Relaxed structures: MgHf12In3

The amount of Zr in MgHf12In3 was varied, by putting it in place of one Hf atom (site 4 of 5) in cells of 32 and 16 atoms. In each cell the atoms and the lattice relaxed.

MgHf12In3 (P4/mmm), relaxed in PBEsol:
{"group": "P4/mmm", "cell": {"a": 4.371, "c": 17.478}, "sites": [["Hf", "1c", 0.5, 0.5, 0], ["Hf", "1d", 0.5, 0.5, 0.5], ["Hf", "2h", 0.5, 0.5, 0.2508], ["Hf", "4i", 0, 0.5, 0.125], ["Hf", "4i", 0, 0.5, 0.3751], ["In", "1b", 0, 0, 0.5], ["In", "2g", 0, 0, 0.2495], ["Mg", "1a", 0, 0, 0]]}

MgHf12In3 (P4/mmm), relaxed in HSE06:
{"group": "P4/mmm", "cell": {"a": 4.438, "c": 17.742}, "sites": [["Hf", "1c", 0.5, 0.5, 0], ["Hf", "1d", 0.5, 0.5, 0.5], ["Hf", "2h", 0.5, 0.5, 0.251], ["Hf", "4i", 0, 0.5, 0.1252], ["Hf", "4i", 0, 0.5, 0.3751], ["In", "1b", 0, 0, 0.5], ["In", "2g", 0, 0, 0.2495], ["Mg", "1a", 0, 0, 0]]}

Zr substituting for Hf (site 4 of 5) in MgHf12In3 (P4/mmm), 4.17% Zr, relaxed in r2SCAN:
32
Lattice="-4.4184 4.4151 0 -4.4184 -4.4151 0 4.4184 0 17.6739" pbc="T T T"
Zr -4.418 -2.208 2.211
Hf -6.628 0 2.211
Hf -2.209 0 2.211
Hf -4.418 2.208 2.211
Hf -2.204 -2.208 4.441
In -4.418 0.003 4.415
In 0 -0.003 4.415
Hf -2.214 2.208 4.441
Hf -4.418 -2.208 6.628
Hf -6.628 0 6.631
Hf -2.209 0 6.631
Hf -4.418 2.208 6.635
Hf -2.209 -2.208 8.839
In -4.418 -0.001 8.839
In 0 0.001 8.839
Hf -2.21 2.208 8.839
Hf 0 -2.208 11.045
Hf -2.209 0 11.046
Hf 2.209 0 11.046
Hf 0 2.208 11.047
Hf -2.21 -2.208 13.24
Hf -2.209 2.208 13.24
In -4.418 0.002 13.263
In 0 -0.002 13.263
Hf 0 -2.208 15.467
Hf -2.209 0 15.461
Hf 2.209 0 15.461
Hf 0 2.208 15.455
Mg 0 0.003 17.668
Hf -2.201 2.208 17.661
Hf 2.201 2.208 17.661
Mg 0 4.412 17.668

Zr substituting for Hf (site 4 of 5) in MgHf12In3 (P4/mmm), 4.17% Zr, relaxed in PBEsol:
32
Lattice="-4.3729 4.3695 0 -4.3729 -4.3695 0 4.3729 0 17.4994" pbc="T T T"
Zr -4.373 -2.185 2.191
Hf -6.559 0 2.19
Hf -2.186 0 2.19
Hf -4.373 2.185 2.189
Hf -2.183 -2.185 4.397
In -4.373 0.002 4.372
In 0 -0.002 4.372
Hf -2.19 2.185 4.397
Hf -4.373 -2.185 6.564
Hf -6.559 0 6.568
Hf -2.186 0 6.568
Hf -4.373 2.185 6.572
Hf -2.186 -2.185 8.752
In -4.373 -0.001 8.751
In 0 0.001 8.751
Hf -2.187 2.185 8.752
Hf 0 -2.185 10.934
Hf -2.186 0 10.935
Hf 2.186 0 10.935
Hf 0 2.185 10.936
Hf -2.187 -2.185 13.109
In -4.373 0.001 13.13
In 0 -0.001 13.13
Hf -2.186 2.185 13.109
Hf 0 -2.185 15.313
Hf -2.186 0 15.307
Hf 2.186 0 15.307
Hf 0 2.185 15.303
Mg 0 0.002 17.495
Hf -2.179 2.185 17.488
Hf 2.179 2.185 17.488
Mg 0 4.368 17.495

Zr substituting for Hf (site 4 of 5) in MgHf12In3 (P4/mmm), 8.33% Zr, relaxed in r2SCAN:
16
Lattice="4.4235 0 0 0 4.4186 0 0 0 17.6776" pbc="T T T"
Hf 2.212 0 2.215
Zr 0 2.209 2.213
In 0 0 4.424
Hf 2.212 2.209 4.457
Hf 2.212 0 6.64
Hf 0 2.209 6.64
In 0 0 8.843
Hf 2.212 2.209 8.845
Hf 2.212 0 11.046
Hf 0 2.209 11.046
Hf 2.212 2.209 13.237
In 0 0 13.26
Hf 2.212 0 15.457
Hf 0 2.209 15.458
Mg 0 0 17.665
Hf 2.212 2.209 17.651

Zr substituting for Hf (site 4 of 5) in MgHf12In3 (P4/mmm), 8.33% Zr, relaxed in PBEsol:
16
Lattice="4.3776 0 0 0 4.3723 0 0 0 17.4898" pbc="T T T"
Hf 2.189 0 2.19
Zr 0 2.186 2.19
In 0 0 4.373
Hf 2.189 2.186 4.404
Hf 2.189 0 6.568
Hf 0 2.186 6.568
In 0 0 8.749
Hf 2.189 2.186 8.749
Hf 2.189 0 10.93
Hf 0 2.186 10.929
In 0 0 13.121
Hf 2.189 2.186 13.099
Hf 2.189 0 15.295
Hf 0 2.186 15.297
Mg 0 0 17.481
Hf 2.189 2.186 17.467

Zr substituting for Hf (site 4 of 5) in MgHf12In3 (P4/mmm), 8.33% Zr, relaxed in HSE06:
16
Lattice="4.4424 0 0 0 4.4388 0 0 0 17.7532" pbc="T T T"
Hf 2.221 0 2.224
Zr 0 2.219 2.224
In 0 0 4.435
Hf 2.221 2.219 4.473
Hf 2.221 0 6.663
Hf 0 2.219 6.664
In 0 0 8.879
Hf 2.221 2.219 8.88
Hf 2.221 0 11.094
Hf 0 2.219 11.094
In 0 0 13.32
Hf 2.221 2.219 13.295
Hf 2.221 0 15.527
Hf 0 2.219 15.527
Mg 0 0 17.747
Hf 2.221 2.219 17.731
